Relaxed structures: RuCoNi2Si8

Hydrostatic pressure was applied to RuCoNi2Si8. The atoms and the lattice relaxed at each pressure.

RuCoNi2Si8 (P2/m), at 2.5 GPa, relaxed in PBE (VASP):
{"group": "P2/m", "cell": {"a": 6.717, "b": 3.807, "c": 6.728, "beta": 110.33}, "sites": [["Co", "1g", 0.5, 0, 0.5], ["Ni", "1a", 0, 0, 0], ["Ni", "1f", 0, 0.5, 0.5], ["Ru", "1e", 0.5, 0.5, 0], ["Si", "2m", 0.1308, 0, 0.3768], ["Si", "2m", 0.3708, 0, 0.1376], ["Si", "2n", 0.1184, 0.5, 0.8725], ["Si", "2n", 0.377, 0.5, 0.6161]]}

RuCoNi2Si8 (P2/m), at 5 GPa, relaxed in PBE (VASP):
{"group": "P2/m", "cell": {"a": 6.685, "b": 3.788, "c": 6.694, "beta": 110.33}, "sites": [["Co", "1g", 0.5, 0, 0.5], ["Ni", "1a", 0, 0, 0], ["Ni", "1f", 0, 0.5, 0.5], ["Ru", "1e", 0.5, 0.5, 0], ["Si", "2m", 0.1306, 0, 0.3769], ["Si", "2m", 0.3705, 0, 0.1376], ["Si", "2n", 0.1182, 0.5, 0.8723], ["Si", "2n", 0.3767, 0.5, 0.6159]]}

RuCoNi2Si8 (P2/m), at 7.5 GPa, relaxed in PBE (VASP):
{"group": "P2/m", "cell": {"a": 6.655, "b": 3.771, "c": 6.663, "beta": 110.34}, "sites": [["Co", "1g", 0.5, 0, 0.5], ["Ni", "1a", 0, 0, 0], ["Ni", "1f", 0, 0.5, 0.5], ["Ru", "1e", 0.5, 0.5, 0], ["Si", "2m", 0.1304, 0, 0.377], ["Si", "2m", 0.3703, 0, 0.1376], ["Si", "2n", 0.1179, 0.5, 0.8722], ["Si", "2n", 0.3765, 0.5, 0.6157]]}
